Relaxed structures: NaBa2O6I

In NaBa2O6I, every I atom was replaced by Cl or Br. Each began in the structure of NaBa2O6I, and the atoms and the lattice relaxed within its symmetry.

NaBa2O6I (Fm-3m), relaxed in rSCAN (VASP):
{"group": "Fm-3m", "cell": {"a": 8.316}, "sites": [["Ba", "8c", 0.25, 0.25, 0.25], ["I", "4a", 0, 0, 0], ["Na", "4b", 0, 0, 0.5], ["O", "24e", 0, 0, 0.2257]]}

NaBa2O6Cl (Fm-3m), relaxed in PBEsol (VASP):
{"group": "Fm-3m", "cell": {"a": 7.999}, "sites": [["Ba", "8c", 0.25, 0.25, 0.25], ["Cl", "4a", 0, 0, 0], ["Na", "4b", 0, 0, 0.5], ["O", "24e", 0, 0, 0.2118]]}

NaBa2O6Cl (Fm-3m), relaxed in rSCAN (VASP):
{"group": "Fm-3m", "cell": {"a": 8.026}, "sites": [["Ba", "8c", 0.25, 0.25, 0.25], ["Cl", "4a", 0, 0, 0], ["Na", "4b", 0, 0, 0.5], ["O", "24e", 0, 0, 0.211]]}

NaBa2O6Br (Fm-3m), relaxed in rSCAN (VASP):
{"group": "Fm-3m", "cell": {"a": 8.171}, "sites": [["Ba", "8c", 0.25, 0.25, 0.25], ["Br", "4a", 0, 0, 0], ["Na", "4b", 0, 0, 0.5], ["O", "24e", 0, 0, 0.22]]}

NaBa2O6Br (Fm-3m), held on the lattice of NaBa2O6I, relaxed in PBEsol (VASP):
{"group": "Fm-3m", "cell": {"a": 8.306}, "sites": [["Ba", "8c", 0.25, 0.25, 0.25], ["Br", "4a", 0, 0, 0], ["Na", "4b", 0, 0, 0.5], ["O", "24e", 0, 0, 0.2187]]}

NaBa2O6Br (Fm-3m), held on the lattice of NaBa2O6I, relaxed in rSCAN (VASP):
{"group": "Fm-3m", "cell": {"a": 8.316}, "sites": [["Ba", "8c", 0.25, 0.25, 0.25], ["Br", "4a", 0, 0, 0], ["Na", "4b", 0, 0, 0.5], ["O", "24e", 0, 0, 0.2176]]}
